Relaxed structures: Si4C3Ge

Films of Si4C3Ge were cut with (010) or (110) faces. Each has the bulk's composition, and bare surfaces. Indices refer to the conventional cell of the ordered crystal (Pmc21). The in-plane lattice was held at the bulk's, and all atoms relaxed.

Si4C3Ge (Pmc21), relaxed in HSE06:
{"group": "Pmc2_1", "cell": {"a": 6.601, "b": 5.631, "c": 5.34}, "sites": [["C", "2a", 0, 0.1581, 0.6185], ["C", "4c", 0.2245, 0.3462, 0.1244], ["Ge", "2b", 0.5, 0.1669, 0.6279], ["Si", "2a", 0, 0.1622, 0.9886], ["Si", "2b", 0.5, 0.2342, 0.0505], ["Si", "4c", 0.2128, 0.3449, 0.4829]]}

Si4C3Ge (Pmc21), relaxed in PBEsol:
{"group": "Pmc2_1", "cell": {"a": 6.609, "b": 5.629, "c": 5.339}, "sites": [["C", "2a", 0, 0.1573, 0.6191], ["C", "4c", 0.224, 0.346, 0.1242], ["Ge", "2b", 0.5, 0.1665, 0.6275], ["Si", "2a", 0, 0.1621, 0.9881], ["Si", "2b", 0.5, 0.2359, 0.0515], ["Si", "4c", 0.2124, 0.3447, 0.4828]]}

The (010) surface of Si4C3Ge (Pmc21), 11.3 Å film, relaxed in HSE06:
32
Lattice="5.3401 0 0 0 6.6012 0 0 0 22.487" pbc="T T F"
Ge 3.24 3.301 6.038
C 3.442 0 6.819
Si 5.188 0 6.878
Si 0 3.301 6.979
Si 2.675 1.504 7.496
C 0.716 1.567 7.515
C 0.716 5.034 7.515
Si 2.675 5.097 7.496
Si 5.243 1.427 9.302
C 3.338 1.532 9.312
C 3.338 5.069 9.312
Si 5.243 5.174 9.302
Si 2.946 3.301 9.964
C 0.639 0 10.327
Si 2.622 0 10.303
Ge 0.699 3.301 10.283
C 3.309 0 12.16
Si 5.292 0 12.184
Ge 3.369 3.301 12.204
Si 0.275 3.301 12.523
Si 2.573 1.427 13.185
C 0.668 1.532 13.175
C 0.668 5.069 13.175
Si 2.573 5.174 13.185
Si 0.005 1.504 14.991
C 3.386 1.567 14.972
C 3.386 5.034 14.972
Si 0.005 5.097 14.991
Si 2.67 3.301 15.508
Si 2.518 0 15.609
C 0.772 0 15.668
Ge 0.57 3.301 16.449

The (010) surface of Si4C3Ge (Pmc21), 11.3 Å film, relaxed in PBEsol:
32
Lattice="5.3391 0 0 0 6.6085 0 0 0 22.487" pbc="T T F"
Ge 3.229 3.304 6.042
C 3.437 0 6.823
Si 5.198 0 6.867
Si 5.338 3.304 6.988
Si 2.671 1.508 7.502
C 0.718 1.569 7.52
C 0.718 5.04 7.52
Si 2.671 5.1 7.502
Si 5.243 1.423 9.299
C 3.337 1.529 9.316
C 3.337 5.079 9.316
Si 5.243 5.185 9.299
Si 2.951 3.304 9.958
C 0.644 0 10.331
Si 2.621 0 10.306
Ge 0.695 3.304 10.281
C 3.314 0 12.156
Si 5.29 0 12.181
Ge 3.364 3.304 12.206
Si 0.281 3.304 12.529
Si 2.574 1.423 13.188
C 0.668 1.529 13.172
C 0.668 5.079 13.172
Si 2.574 5.185 13.188
Si 0.001 1.508 14.985
C 3.388 1.569 14.967
C 3.388 5.04 14.967
Si 0.001 5.1 14.985
Si 2.668 3.304 15.499
Si 2.529 0 15.621
C 0.768 0 15.664
Ge 0.56 3.304 16.445

The (010) surface of Si4C3Ge (Pmc21), 11.3 Å film, relaxed in r2SCAN:
32
Lattice="5.3538 0 0 0 6.6104 0 0 0 22.487" pbc="T T F"
Ge 3.249 3.305 6.042
C 3.452 0 6.828
Si 5.208 0 6.853
Si 0.008 3.305 6.951
Si 2.678 1.508 7.489
C 0.716 1.571 7.51
C 0.716 5.04 7.51
Si 2.678 5.103 7.489
Si 5.258 1.433 9.299
C 3.348 1.538 9.31
C 3.348 5.072 9.31
Si 5.258 5.178 9.299
Si 2.943 3.305 9.972
C 0.641 0 10.324
Si 2.63 0 10.301
Ge 0.699 3.305 10.278
C 3.318 0 12.164
Si 5.306 0 12.186
Ge 3.376 3.305 12.209
Si 0.266 3.305 12.515
Si 2.581 1.433 13.188
C 0.671 1.538 13.177
C 0.671 5.072 13.177
Si 2.581 5.178 13.188
Si 0.002 1.508 14.998
C 3.393 1.571 14.977
C 3.393 5.04 14.977
Si 0.002 5.103 14.998
Si 2.685 3.305 15.536
Si 2.531 0 15.634
C 0.776 0 15.659
Ge 0.572 3.305 16.445

The (110) surface of Si4C3Ge (Pmc21), 8.6 Å film, relaxed in HSE06:
32
Lattice="8.6765 0 0 0 5.3401 0 0 0 20.5251" pbc="T T F"
C 2.308 0.768 6.649
Ge 5.712 0.416 6.685
Si 2.217 2.522 6.825
C 0.714 3.453 6.911
Si 0.826 5.211 7.076
Si 5.143 2.592 7.339
Si 3.578 5.299 7.763
C 3.513 3.334 7.877
Si 0.193 2.637 8.503
C 0.056 0.725 8.557
Ge 6.733 3.435 8.731
Si 6.865 0.387 8.87
C 3.11 0.651 9.544
Si 3.021 2.63 9.636
Si 1.353 5.288 9.777
C 1.254 3.373 9.932
C 6.043 0.703 10.593
Si 5.944 2.618 10.748
Si 4.275 5.301 10.889
C 4.186 3.321 10.982
Si 0.432 3.057 11.655
Ge 0.564 0.765 11.794
C 7.241 3.395 11.968
Si 7.104 5.308 12.022
C 3.783 0.664 12.648
Si 3.719 2.629 12.762
Si 2.154 5.262 13.186
Si 6.471 2.541 13.449
C 6.583 0.783 13.614
Si 5.079 5.192 13.7
Ge 1.585 3.086 13.84
C 4.989 3.438 13.876

The (110) surface of Si4C3Ge (Pmc21), 8.6 Å film, relaxed in PBEsol:
32
Lattice="8.6811 0 0 0 5.3391 0 0 0 20.5251" pbc="T T F"
C 2.316 0.763 6.645
Ge 5.732 0.384 6.681
Si 2.221 2.527 6.816
C 0.7 3.45 6.906
Si 0.81 5.217 7.064
Si 5.148 2.597 7.306
Si 3.584 5.295 7.767
C 3.515 3.337 7.883
Si 0.197 2.637 8.505
C 0.055 0.726 8.565
Ge 6.73 3.433 8.728
Si 6.865 0.398 8.872
C 3.115 0.656 9.542
Si 3.025 2.629 9.632
Si 1.358 5.288 9.769
C 1.258 3.375 9.932
C 6.043 0.705 10.593
Si 5.942 2.619 10.756
Si 4.275 5.299 10.893
C 4.186 3.325 10.983
Si 0.435 3.067 11.653
Ge 0.571 0.764 11.797
C 7.246 3.396 11.96
Si 7.104 5.307 12.02
C 3.786 0.668 12.642
Si 3.717 2.626 12.758
Si 2.152 5.266 13.22
Si 6.491 2.547 13.461
C 6.6 0.781 13.62
Si 5.079 5.196 13.709
Ge 1.569 3.053 13.844
C 4.985 3.433 13.88

The (110) surface of Si4C3Ge (Pmc21), 8.6 Å film, relaxed in r2SCAN:
32
Lattice="8.6897 0 0 0 5.3538 0 0 0 20.5251" pbc="T T F"
C 2.307 0.771 6.646
Ge 5.714 0.431 6.696
Si 2.225 2.532 6.805
C 0.717 3.464 6.91
Si 0.814 5.228 7.059
Si 5.159 2.618 7.323
Si 3.579 5.311 7.755
C 3.52 3.344 7.871
Si 0.192 2.641 8.496
C 0.054 0.724 8.556
Ge 6.745 3.433 8.734
Si 6.877 0.369 8.87
C 3.111 0.651 9.544
Si 3.028 2.637 9.634
Si 1.352 5.298 9.775
C 1.255 3.379 9.929
C 6.053 0.702 10.596
Si 5.956 2.621 10.75
Si 4.28 5.313 10.892
C 4.196 3.328 10.981
Si 0.431 3.046 11.655
Ge 0.563 0.756 11.791
C 7.254 3.401 11.969
Si 7.116 5.318 12.029
C 3.788 0.667 12.654
Si 3.729 2.634 12.77
Si 2.149 5.295 13.202
Si 6.494 2.551 13.466
C 6.591 0.787 13.615
Si 5.083 5.209 13.72
Ge 1.594 3.107 13.829
C 5.001 3.448 13.879
